Relaxed structures: HfRhGe

Biaxial strain was applied to HfRhGe in the (0001) plane. Positive strain is tensile. Indices refer to the conventional cell of the ordered crystal (P-62m). The atoms and the rest of the lattice relaxed, so that the only stress is the imposed one.

HfRhGe (P-62m), +0.75% biaxial strain in the (0001) plane, relaxed in r2SCAN (VASP):
{"group": "P-62m", "cell": {"a": 6.621, "c": 3.875}, "sites": [["Ge", "1b", 0, 0, 0.5], ["Ge", "2c", "1/3", "2/3", 0], ["Hf", "3g", 0, 0.5755, 0.5], ["Rh", "3f", 0, 0.249, 0]]}

HfRhGe (P-62m), +0.75% biaxial strain in the (0001) plane, relaxed in PBEsol (VASP):
{"group": "P-62m", "cell": {"a": 6.593, "c": 3.847}, "sites": [["Ge", "1b", 0, 0, 0.5], ["Ge", "2c", "1/3", "2/3", 0], ["Hf", "3g", 0, 0.5771, 0.5], ["Rh", "3f", 0, 0.248, 0]]}

HfRhGe (P-62m), +1.5% biaxial strain in the (0001) plane, relaxed in r2SCAN (VASP):
{"group": "P-62m", "cell": {"a": 6.67, "c": 3.839}, "sites": [["Ge", "1b", 0, 0, 0.5], ["Ge", "2c", "1/3", "2/3", 0], ["Hf", "3g", 0, 0.5772, 0.5], ["Rh", "3f", 0, 0.2497, 0]]}

HfRhGe (P-62m), +1.5% biaxial strain in the (0001) plane, relaxed in PBEsol (VASP):
{"group": "P-62m", "cell": {"a": 6.642, "c": 3.812}, "sites": [["Ge", "1b", 0, 0, 0.5], ["Ge", "2c", "1/3", "2/3", 0], ["Hf", "3g", 0, 0.5787, 0.5], ["Rh", "3f", 0, 0.2487, 0]]}

HfRhGe (P-62m), +2.25% biaxial strain in the (0001) plane, relaxed in r2SCAN (VASP):
{"group": "P-62m", "cell": {"a": 6.719, "c": 3.803}, "sites": [["Ge", "1b", 0, 0, 0.5], ["Ge", "2c", "1/3", "2/3", 0], ["Hf", "3g", 0, 0.579, 0.5], ["Rh", "3f", 0, 0.2505, 0]]}

HfRhGe (P-62m), +2.25% biaxial strain in the (0001) plane, relaxed in PBEsol (VASP):
{"group": "P-62m", "cell": {"a": 6.691, "c": 3.775}, "sites": [["Ge", "1b", 0, 0, 0.5], ["Ge", "2c", "1/3", "2/3", 0], ["Hf", "3g", 0, 0.5804, 0.5], ["Rh", "3f", 0, 0.2496, 0]]}

HfRhGe (P-62m), +2.25% biaxial strain in the (0001) plane, other dimensions held, relaxed in r2SCAN (VASP):
{"group": "P-62m", "cell": {"a": 6.719, "c": 3.911}, "sites": [["Ge", "1b", 0, 0, 0.5], ["Ge", "2c", "1/3", "2/3", 0], ["Hf", "3g", 0, 0.5753, 0.5], ["Rh", "3f", 0, 0.2498, 0]]}

HfRhGe (P-62m), +2.25% biaxial strain in the (0001) plane, other dimensions held, relaxed in PBEsol (VASP):
{"group": "P-62m", "cell": {"a": 6.691, "c": 3.882}, "sites": [["Ge", "1b", 0, 0, 0.5], ["Ge", "2c", "1/3", "2/3", 0], ["Hf", "3g", 0, 0.577, 0.5], ["Rh", "3f", 0, 0.2485, 0]]}
